Relaxed structures: GaBi

The crystal structure of GaBi was changed from CsCl type to NiAs type or CuPt type. The composition was held, and the atoms and the lattice relaxed within each structure's symmetry.

GaBi (Pm-3m), unstable to distortion according to a learned potential, relaxed in PBE (GPAW):
{"group": "Pm-3m", "cell": {"a": 3.722}, "sites": [["Bi", "1b", 0.5, 0.5, 0.5], ["Ga", "1a", 0, 0, 0]]}

GaBi (P63/mmc), relaxed in PBE (GPAW):
{"group": "P6_3/mmc", "cell": {"a": 4.05, "c": 7.605}, "sites": [["Bi", "2c", "1/3", "2/3", 0.25], ["Ga", "2a", 0, 0, 0]]}

GaBi (R-3m), unstable to distortion according to a learned potential, relaxed in PBE (GPAW):
{"group": "R-3m", "cell": {"a": 3.463, "c": 15.545}, "sites": [["Bi", "3b", 0, 0, 0.5], ["Ga", "3a", 0, 0, 0]]}
